Relaxed structures: V

In pure V, a fraction x of the V atoms was replaced by Nb. Every composition used one cell of 2 atoms, and the atoms and the lattice relaxed.

NbV (Pm-3m), unstable to distortion according to a learned potential, relaxed in r2SCAN (VASP):
{"group": "Pm-3m", "cell": {"a": 3.165}, "sites": [["Nb", "1a", 0, 0, 0], ["V", "1b", 0.5, 0.5, 0.5]]}
